Relaxed structures: Cs2ZrBr3I3

One point defect at a time was put into Cs2ZrBr3I3: Zr vacancy; Cs vacancy (site 2 of 2). The perfect cell has 36 atoms. Its lattice was held, and the atoms relaxed.

A neutral Zr vacancy in Cs2ZrBr3I3 (R3m), 36-atom cell, spin-polarized, relaxed in r2SCAN (VASP):
35
Lattice="8.1635 4.7132 -6.5549 0 -9.4264 -6.5549 -8.1635 4.7132 -6.5549" pbc="T T T"
I -1.351 0.385 -17.577
Br -1.742 -3.499 -14.784
Br 6.014 -3.338 -14.715
Cs 0.421 -0.131 -14.391
Br 1.963 3.378 -14.424
Br -0.103 6.88 -14.221
Cs 3.953 -2.183 -11.981
I -2.112 1.125 -11.804
Cs -3.847 -2.422 -11.639
I 0.07 -2.509 -11.434
Cs -0.031 4.497 -11.443
I -7.9 -2.077 -11.274
I -6.134 0.719 -11.309
I 2.24 1.198 -11.253
Br 5.39 -1.341 -8.453
Cs -3.777 2.212 -8.425
Cs -0.172 -5.062 -8.276
Br -2.392 -1.196 -8.277
Br 3.785 -4.751 -8.173
Br -4.141 -4.419 -8.176
Br 0 2.549 -8.228
Cs 4.422 2.802 -8.168
Br 1.905 5.809 -8.219
Br -5.742 5.607 -7.944
Br 1.633 -1.63 -7.831
Zr 3.808 -2.542 -6.84
Zr 0.033 4.682 -6.74
Zr -4.107 -2.256 -6.63
I -6.236 3.495 -5.888
I -2.048 3.547 -5.114
I 2.075 3.481 -5.066
I -1.982 -3.378 -5.041
I 3.901 -0.286 -5.012
I -4.087 0.087 -4.992
Cs -0.03 -0.009 -4.114

A neutral Zr vacancy in Cs2ZrBr3I3 (R3m), 36-atom cell, spin-polarized, relaxed in PBEsol (VASP):
35
Lattice="7.9896 4.6128 -6.4212 0 -9.2256 -6.4212 -7.9896 4.6128 -6.4212" pbc="T T T"
I -1.246 0.387 -17.287
Br 5.825 -3.235 -14.44
Cs 0.398 -0.15 -14.112
Br 1.861 3.309 -14.135
Br -0.145 6.727 -13.916
Cs 3.865 -2.154 -11.701
I -2.04 1.086 -11.539
Cs -3.768 -2.365 -11.411
I 0.051 -2.442 -11.179
Cs -0.037 4.399 -11.19
I -7.651 -1.925 -11.082
I -6.012 0.739 -11.061
I 2.156 1.151 -10.998
Br 5.362 -1.298 -8.31
Cs -3.641 2.176 -8.267
Cs -0.191 -4.934 -8.116
Br -2.321 -1.164 -8.113
Br -1.743 5.777 -8.082
Br 3.747 -4.71 -8.019
Br -4.053 -4.358 -8.008
Br 0.017 2.426 -8.043
Cs 4.302 2.755 -7.994
Br 1.879 5.683 -8.05
Br -5.627 5.538 -7.806
Br 1.606 -1.602 -7.743
Zr 3.766 -2.491 -6.745
Zr 0.019 4.561 -6.589
Zr -4.044 -2.207 -6.49
I -6.024 3.383 -5.797
I -2.064 3.457 -4.98
I -1.944 -3.288 -4.88
I 3.787 -0.289 -4.9
I -4.048 0.13 -4.871
I 2.028 3.379 -4.906
Cs -0.047 -0.006 -3.982

A neutral Cs vacancy (site 2 of 2) in Cs2ZrBr3I3 (R3m), 36-atom cell, spin-polarized, relaxed in r2SCAN (VASP):
{"group": "R3m", "cell": {"a": 16.327, "c": 19.665}, "sites": [["Br", "9b", 0.0781, 0.1562, 0.9229], ["Br", "9b", 0.1851, 0.0926, 0.5828], ["Br", "18c", 0.0103, 0.2519, 0.2547], ["Cs", "3a", 0, 0, 0.2512], ["Cs", "9b", 0.0008, 0.5004, 0.7475], ["Cs", "9b", 0.1668, 0.3337, 0.5835], ["I", "9b", 0.0843, 0.1687, 0.4169], ["I", "9b", 0.163, 0.0815, 0.0838], ["I", "18c", 0.0845, 0.4141, 0.415], ["Zr", "3a", 0, 0, 0.9914], ["Zr", "9b", 0.1668, 0.3335, 0.3264]]}

A neutral Cs vacancy (site 2 of 2) in Cs2ZrBr3I3 (R3m), 36-atom cell, spin-polarized, relaxed in PBEsol (VASP) (doubtful):
{"group": "R3m", "cell": {"a": 15.979, "c": 19.264}, "sites": [["Br", "9b", 0.0794, 0.1589, 0.9221], ["Br", "9b", 0.1815, 0.0907, 0.5821], ["Br", "18c", 0.0083, 0.2514, 0.2536], ["Cs", "3a", 0, 0, 0.2512], ["Cs", "9b", 0.0005, 0.5003, 0.7475], ["Cs", "9b", 0.1668, 0.3336, 0.5836], ["I", "9b", 0.0836, 0.1672, 0.4176], ["I", "9b", 0.1645, 0.0822, 0.0849], ["I", "18c", 0.0834, 0.4149, 0.4163], ["Zr", "3a", 0, 0, 0.991], ["Zr", "9b", 0.1671, 0.3343, 0.326]]}
